Relaxed structures: Cd3Zn2Se3Te2

Hydrostatic pressure was applied to Cd3Zn2Se3Te2. The atoms and the lattice relaxed at each pressure.

Cd3Zn2Se3Te2 (R3m), unstable to distortion according to a learned potential, relaxed in PBEsol (VASP):
{"group": "R3m", "cell": {"a": 3.952, "c": 49.942}, "sites": [["Cd", "3a", 0, 0, 0.1936], ["Cd", "3a", 0, 0, 0.6033], ["Cd", "3a", 0, 0, 0.7949], ["Se", "3a", 0, 0, 0.0946], ["Se", "3a", 0, 0, 0.4948], ["Se", "3a", 0, 0, 0.7029], ["Te", "3a", 0, 0, 0.3073], ["Te", "3a", 0, 0, 0.8988], ["Zn", "3a", 0, 0, 0.0092], ["Zn", "3a", 0, 0, 0.4006]]}

Cd3Zn2Se3Te2 (R3m), at 1 GPa, relaxed in r2SCAN (VASP):
{"group": "R3m", "cell": {"a": 3.988, "c": 49.918}, "sites": [["Cd", "3a", 0, 0, 0.194], ["Cd", "3a", 0, 0, 0.6032], ["Cd", "3a", 0, 0, 0.7951], ["Se", "3a", 0, 0, 0.0949], ["Se", "3a", 0, 0, 0.495], ["Se", "3a", 0, 0, 0.7031], ["Te", "3a", 0, 0, 0.3074], ["Te", "3a", 0, 0, 0.8989], ["Zn", "3a", 0, 0, 0.0081], ["Zn", "3a", 0, 0, 0.4002]]}

Cd3Zn2Se3Te2 (R3m), at 1 GPa, relaxed in PBEsol (VASP):
{"group": "R3m", "cell": {"a": 3.933, "c": 49.728}, "sites": [["Cd", "3a", 0, 0, 0.2051], ["Cd", "3a", 0, 0, 0.3967], ["Cd", "3a", 0, 0, 0.8064], ["Se", "3a", 0, 0, 0.2971], ["Se", "3a", 0, 0, 0.5052], ["Se", "3a", 0, 0, 0.9054], ["Te", "3a", 0, 0, 0.1012], ["Te", "3a", 0, 0, 0.6926], ["Zn", "3a", 0, 0, 0.5994], ["Zn", "3a", 0, 0, 0.9908]]}

Cd3Zn2Se3Te2 (R3m), at 2 GPa, relaxed in r2SCAN (VASP):
{"group": "R3m", "cell": {"a": 3.97, "c": 49.694}, "sites": [["Cd", "3a", 0, 0, 0.205], ["Cd", "3a", 0, 0, 0.3967], ["Cd", "3a", 0, 0, 0.806], ["Se", "3a", 0, 0, 0.2968], ["Se", "3a", 0, 0, 0.505], ["Se", "3a", 0, 0, 0.9051], ["Te", "3a", 0, 0, 0.1011], ["Te", "3a", 0, 0, 0.6925], ["Zn", "3a", 0, 0, 0.5999], ["Zn", "3a", 0, 0, 0.9918]]}

Cd3Zn2Se3Te2 (R3m), at 2 GPa, relaxed in PBEsol (VASP):
{"group": "R3m", "cell": {"a": 3.914, "c": 49.521}, "sites": [["Cd", "3a", 0, 0, 0.2052], ["Cd", "3a", 0, 0, 0.3967], ["Cd", "3a", 0, 0, 0.8064], ["Se", "3a", 0, 0, 0.297], ["Se", "3a", 0, 0, 0.5052], ["Se", "3a", 0, 0, 0.9054], ["Te", "3a", 0, 0, 0.1012], ["Te", "3a", 0, 0, 0.6926], ["Zn", "3a", 0, 0, 0.5995], ["Zn", "3a", 0, 0, 0.9909]]}

Cd3Zn2Se3Te2 (R3m), at 4 GPa, relaxed in r2SCAN (VASP):
{"group": "R3m", "cell": {"a": 3.936, "c": 49.308}, "sites": [["Cd", "3a", 0, 0, 0.194], ["Cd", "3a", 0, 0, 0.6033], ["Cd", "3a", 0, 0, 0.7949], ["Se", "3a", 0, 0, 0.0948], ["Se", "3a", 0, 0, 0.495], ["Se", "3a", 0, 0, 0.7032], ["Te", "3a", 0, 0, 0.3076], ["Te", "3a", 0, 0, 0.899], ["Zn", "3a", 0, 0, 0.0081], ["Zn", "3a", 0, 0, 0.3999]]}

Cd3Zn2Se3Te2 (R3m), at 4 GPa, relaxed in PBEsol (VASP):
{"group": "R3m", "cell": {"a": 3.881, "c": 49.152}, "sites": [["Cd", "3a", 0, 0, 0.1936], ["Cd", "3a", 0, 0, 0.6033], ["Cd", "3a", 0, 0, 0.7948], ["Se", "3a", 0, 0, 0.0945], ["Se", "3a", 0, 0, 0.4948], ["Se", "3a", 0, 0, 0.7031], ["Te", "3a", 0, 0, 0.3076], ["Te", "3a", 0, 0, 0.8989], ["Zn", "3a", 0, 0, 0.0091], ["Zn", "3a", 0, 0, 0.4003]]}
